Relaxed structures: Ti3MoRu2

In Ti3MoRu2, a fraction x of the Ti atoms was replaced by Si. Every composition used one cell of 12 atoms with 6 of these sites, and the atoms and the lattice relaxed.

Ti3MoRu2 (P4/mmm), relaxed in MS0 (VASP):
{"group": "P4/mmm", "cell": {"a": 3.078, "c": 9.4}, "sites": [["Mo", "1d", 0.5, 0.5, 0.5], ["Ru", "2h", 0.5, 0.5, 0.1622], ["Ti", "1a", 0, 0, 0], ["Ti", "2g", 0, 0, 0.3268]]}

Ti5SiMo2Ru4 (I4/mmm), relaxed in PBEsol (our DFT code):
{"group": "I4/mmm", "cell": {"a": 4.281, "c": 18.554}, "sites": [["Mo", "4d", 0, 0.5, 0.25], ["Ru", "8g", 0, 0.5, 0.0801], ["Si", "2a", 0, 0, 0], ["Ti", "2b", 0, 0, 0.5], ["Ti", "4e", 0, 0, 0.161], ["Ti", "4e", 0, 0, 0.3367]]}

Ti3Si3Mo2Ru4 (I4/mmm), relaxed in PBEsol (our DFT code):
{"group": "I4/mmm", "cell": {"a": 4.204, "c": 18.407}, "sites": [["Mo", "4d", 0, 0.5, 0.25], ["Ru", "8g", 0, 0.5, 0.0807], ["Si", "2a", 0, 0, 0], ["Si", "4e", 0, 0, 0.3384], ["Ti", "2b", 0, 0, 0.5], ["Ti", "4e", 0, 0, 0.161]]}

Ti3Si3Mo2Ru4 (I4/mmm), relaxed in r2SCAN+SOC (our DFT code):
{"group": "I4/mmm", "cell": {"a": 4.217, "c": 18.557}, "sites": [["Mo", "4d", 0, 0.5, 0.25], ["Ru", "8g", 0, 0.5, 0.0804], ["Si", "2a", 0, 0, 0], ["Si", "4e", 0, 0, 0.3392], ["Ti", "2b", 0, 0, 0.5], ["Ti", "4e", 0, 0, 0.1602]]}

Ti3Si3Mo2Ru4 (I4/mmm), relaxed in MS0 (VASP):
{"group": "I4/mmm", "cell": {"a": 4.215, "c": 18.552}, "sites": [["Mo", "4d", 0, 0.5, 0.25], ["Ru", "8g", 0, 0.5, 0.0804], ["Si", "2a", 0, 0, 0], ["Si", "4e", 0, 0, 0.3394], ["Ti", "2b", 0, 0, 0.5], ["Ti", "4e", 0, 0, 0.1606]]}

Ti3Si3Mo2Ru4 (I4/mmm), relaxed in HSE06 (our DFT code):
{"group": "I4/mmm", "cell": {"a": 4.196, "c": 18.546}, "sites": [["Mo", "4d", 0, 0.5, 0.25], ["Ru", "8g", 0, 0.5, 0.0802], ["Si", "2a", 0, 0, 0], ["Si", "4e", 0, 0, 0.34], ["Ti", "2b", 0, 0, 0.5], ["Ti", "4e", 0, 0, 0.1596]]}

TiSi5Mo2Ru4 (I4/mmm), relaxed in PBEsol (our DFT code):
{"group": "I4/mmm", "cell": {"a": 4.167, "c": 17.994}, "sites": [["Mo", "4d", 0, 0.5, 0.25], ["Ru", "8g", 0, 0.5, 0.0847], ["Si", "2a", 0, 0, 0], ["Si", "4e", 0, 0, 0.1634], ["Si", "4e", 0, 0, 0.3374], ["Ti", "2b", 0, 0, 0.5]]}

Si3MoRu2 (P4/mmm), relaxed in r2SCAN (our DFT code):
{"group": "P4/mmm", "cell": {"a": 2.933, "c": 8.955}, "sites": [["Mo", "1d", 0.5, 0.5, 0.5], ["Ru", "2h", 0.5, 0.5, 0.162], ["Si", "1a", 0, 0, 0], ["Si", "2g", 0, 0, 0.3255]]}

Si3MoRu2 (P4/mmm), relaxed in PBEsol (our DFT code):
{"group": "P4/mmm", "cell": {"a": 2.928, "c": 8.936}, "sites": [["Mo", "1d", 0.5, 0.5, 0.5], ["Ru", "2h", 0.5, 0.5, 0.1624], ["Si", "1a", 0, 0, 0], ["Si", "2g", 0, 0, 0.3258]]}

Si3MoRu2 (P4/mmm), relaxed in r2SCAN+SOC (our DFT code):
{"group": "P4/mmm", "cell": {"a": 2.933, "c": 8.955}, "sites": [["Mo", "1d", 0.5, 0.5, 0.5], ["Ru", "2h", 0.5, 0.5, 0.162], ["Si", "1a", 0, 0, 0], ["Si", "2g", 0, 0, 0.3254]]}

Si3MoRu2 (P4/mmm), relaxed in MS0 (VASP):
{"group": "P4/mmm", "cell": {"a": 2.928, "c": 8.942}, "sites": [["Mo", "1d", 0.5, 0.5, 0.5], ["Ru", "2h", 0.5, 0.5, 0.162], ["Si", "1a", 0, 0, 0], ["Si", "2g", 0, 0, 0.3257]]}
